Relaxed structures: Cd5B3O9F

One point defect at a time was put into Cd5B3O9F: B vacancy (site 2 of 2); Cd vacancy (next to 6 O). The perfect cell has 36 atoms. Its lattice was held, and the atoms relaxed.

Cd5B3O9F (Cm), relaxed in PBEsol:
{"group": "Cm", "cell": {"a": 8.022, "b": 15.857, "c": 3.423, "beta": 99.51}, "sites": [["B", "2a", 0.3588, 0, 0.6852], ["B", "4b", 0.4171, 0.3027, 0.0509], ["Cd", "2a", 0.0082, 0, 0.0086], ["Cd", "4b", 0.1148, 0.3809, 0.293], ["Cd", "4b", 0.2363, 0.1762, 0.634], ["F", "2a", 0.3024, 0.5, 0.4013], ["O", "2a", 0.186, 0, 0.5868], ["O", "4b", 0.0567, 0.1446, 0.0686], ["O", "4b", 0.2607, 0.3256, 0.8431], ["O", "4b", 0.4278, 0.2267, 0.2477], ["O", "4b", 0.445, 0.0758, 0.7331]]}

A neutral B vacancy (site 2 of 2) in Cd5B3O9F (Cm), 36-atom cell, spin-polarized, relaxed in PBEsol:
35
Lattice="-1.1652 0 6.7458 8.022 0 0.0403 4.011 7.9287 0.0201" pbc="T T T"
Cd 0.08 0.133 0.027
O 4.346 5.771 0.05
B 3.283 4.877 0.114
B 7.47 3.128 0.421
O 8.605 2.326 0.498
Cd 8.635 6.149 0.82
O 3.436 3.717 0.865
Cd 4.823 1.879 1.116
O 7.398 4.304 1.126
F 10.178 7.862 1.247
Cd 5.515 5.361 1.901
O 5.179 7.703 2.121
B 2.512 0.014 2.347
Cd 1.874 3.149 2.443
O 3.074 1.257 2.474
O 7.339 6.815 2.479
O 9.957 5.484 2.927
O 5.98 2.092 3.078
O 3.157 5.962 3.113
Cd 7.391 0.364 3.383
B 6.782 3.147 3.515
O 8.101 2.874 3.781
O 6.247 4.402 3.779
Cd 8.048 5.843 4.37
Cd 4.208 1.654 4.528
O 2.922 3.401 4.511
F 9.539 7.792 4.897
Cd 4.529 4.728 5.239
O 0.545 0.302 5.256
Cd 1.158 2.617 5.7
O 6.132 6.425 5.686
B 5.799 7.768 5.685
O 2.709 0.781 6.1
O 8.925 5.111 6.27
O 5.191 2.723 6.424

A neutral Cd vacancy (next to 6 O) in Cd5B3O9F (Cm), 36-atom cell, spin-polarized, relaxed in PBEsol:
35
Lattice="-1.1652 0 6.7458 8.022 0 0.0403 4.011 7.9287 0.0201" pbc="T T T"
O 4.42 5.692 0.072
B 3.313 4.852 0.211
B 7.242 3.102 0.331
O 8.25 2.208 0.478
O 7.244 4.33 0.964
Cd 4.692 1.914 1.079
O 3.423 3.79 1.078
Cd 8.742 6.075 1.083
F 10.195 7.887 1.339
Cd 1.537 2.943 2.031
Cd 5.52 5.394 2.047
O 5.237 7.748 1.952
B 2.514 0.044 2.348
O 3.002 1.32 2.528
O 7.33 6.867 2.596
O 9.611 5.043 2.969
O 5.712 2.205 3.055
Cd 7.465 0.243 3.36
O 7.968 2.414 3.526
B 6.748 3.026 3.483
B 2.838 4.938 3.522
O 3.783 5.941 3.452
O 6.505 4.329 3.875
O 3.151 3.856 4.29
Cd 4.096 1.764 4.473
Cd 8.16 5.813 4.485
F 9.623 7.797 4.828
O 0.625 0.11 5.303
Cd 4.843 4.977 5.368
B 5.919 7.824 5.715
O 6.395 6.521 5.829
O 2.766 0.922 5.989
O 4.957 2.811 6.303
O 8.97 5.174 6.421
Cd -1.103 0.051 6.693
